Orthorhombic Sc2MnCuSi4 from first principles

This crystal was derived from La2NiCuSi4 (Amm2) by replacing Ni by Mn, then replacing La by Sc.

How was it computed?
The geometry is from PBEsol (VASP, 500 eV cutoff) under symmetry constraints. Single-point runs followed with r2SCAN (GPAW). Values from the machine-learned potential PET-OMat-S follow a separate relaxation.

Computing times, on virtual CPUs of a shared Intel Xeon server
Method | k-points | One run
PBEsol (VASP) | 9×9×9 | not given
r2SCAN (GPAW) | 9×9×9 | 28 min on 8 CPUs
MS-B86bl (VASP) | 9×9×9 | not given
PET-OMat-S | n/a | under 1 s on 1 CPU
PBEsol+DMFT (w2dynamics) | 10×10×10 | not given
One run is the wall time to compute the 8-atom cell from scratch, at fixed geometry with those k-points, plus any analysis of its bands, orbitals and charges, which differs between methods. DMFT's k-points and times are for primitive cells, which can have fewer atoms, and one run covers its bands and all the iterations of its loop.

The formation energy's elemental references include antiferromagnetic fcc Mn. The density of states is a broadened average over interpolated bands, and can be 20% or more from the value at the Fermi level itself. The spins were started parallel, and another order may lie lower.

Where are the atoms?
The crystal is orthorhombic (Amm2). Its primitive cell in POSCAR format:
Sc2MnCuSi4
1.0
-3.7434 0 0
0 -3.6786 0
0 1.8393 8.7322
Si Mn Cu Sc
4 1 1 2
Direct
0 0.3595 0.719
0 0.6481 0.2963
0.5 0.5705 0.141
0.5 0.8579 0.7158
0 0.7786 0.5573
0.5 0.4439 0.8878
0 0.007 0.014
0.5 0.2026 0.4053

What is known of its stability?
At 0 K, PET-OMat-S finds it unstable, with imaginary vibration in a supercell of 32 atoms (down to 45i cm⁻¹).

What does the calculation predict?
Property | Method and value
Formation energy (eV/atom) | PBEsol gives −0.521, PET-OMat-S gives −0.450
Spin moment per atom (μB) | PBEsol gives 0.19, r2SCAN gives 0.29
Volume per atom (Å³) | PBEsol gives 15.03, PET-OMat-S gives 15.53
Bulk modulus (GPa) | PET-OMat-S gives 106
Density of states at E_F (states/eV per atom) | PBEsol gives 0.51, r2SCAN gives 0.42

It has no band gap in PBEsol, and the states at the Fermi level are mainly Mn d and Sc d. Dynamical mean-field theory (PBEsol+DMFT in w2dynamics; U = 6 eV and J = 0.76 eV on Mn d) describes the paramagnet at 600 K. Such results depend on U and J. The paramagnet is a bad metal, in which d electrons of Mn scatter too strongly to form quasiparticles, so it has no mass enhancement. It has unscreened d moments of up to 1.3 μB.